Computed properties of V2Mo2SSe7 (P3m1)

V2Mo2SSe7 was modelled from Nb2Mo2SSe7 (P3m1; itself made from MoSe2 by substitution) by replacing Nb by V.

Method
VASP relaxed the cell in rev-vdW-DF2, with PBE PAW potentials (S, V_sv, Se, Mo_sv), a 500 eV cutoff, Gaussian smearing of 0.1 eV. That geometry also served for r2SCAN+rVV10 (VASP).

Computing times, on virtual CPUs of a shared server
Method | k-points | One run
rev-vdW-DF2 (VASP) | 11×11×1 | 3.6 min on 16 CPUs
r2SCAN+rVV10 (VASP) | 11×11×1 | 30 min on 6 CPUs
One run is the wall time to compute the 12-atom cell from scratch, at fixed geometry with those k-points, plus any analysis of its bands, orbitals and charges, which differs between methods.

The density of states is a broadened average over interpolated bands, and can be 20% or more from the value at the Fermi level itself. The formation energy's elemental references include the S8 molecule. The spins were started parallel, and another order may lie lower.

Properties
Formation energy (eV/atom): rev-vdW-DF2 gives −0.739
Spin moment per atom (μB): rev-vdW-DF2 gives 0.14, r2SCAN+rVV10 gives 0.16
Volume per atom (Å³): rev-vdW-DF2 gives 19.90
Density of states within 0.4 eV of E_F (states/eV per atom): rev-vdW-DF2 gives 0.32, r2SCAN+rVV10 gives 0.18

It has no band gap in rev-vdW-DF2, and the states at the Fermi level are mainly V d.

Structure
The crystal is trigonal (P3m1). Its primitive cell in extended XYZ format, in Å:
12
Lattice="-3.2929 0 0 1.6465 2.8518 0 0 0 -25.4346" pbc="T T T"
S 0 1.901 -1.579
Se 0 1.901 -14.291
Se -1.646 0.951 -20.778
Se 0 1.901 -17.651
Se -1.646 0.951 -23.981
Se -1.646 0.951 -7.78
Se 0 1.901 -4.619
Se -1.646 0.951 -11.141
V 0 1.901 -22.381
V -1.646 0.951 -2.972
Mo -1.646 0.951 -15.972
Mo 0 1.901 -9.462